Relaxed structures: Cd2Zn2S3Se

In Cd2Zn2S3Se, every Zn atom was replaced by Mg, Cu or Hg. Each began in the structure of Cd2Zn2S3Se, and the atoms and the lattice relaxed within its symmetry.

Cd2Zn2S3Se (Cm), relaxed in PBEsol (VASP):
{"group": "Cm", "cell": {"a": 14.888, "b": 3.995, "c": 6.921, "beta": 117.7}, "sites": [["Cd", "2a", 0.0026, 0.5, 0.8344], ["Cd", "2a", 0.497, 0.5, 0.3319], ["S", "2a", 0.0703, 0.5, 0.2381], ["S", "2a", 0.0745, 0, 0.74], ["S", "2a", 0.3044, 0.5, 0.1384], ["Se", "2a", 0.3049, 0, 0.6377], ["Zn", "2a", 0.2462, 0.5, 0.4036], ["Zn", "2a", 0.2501, 0, 0.9259]]}
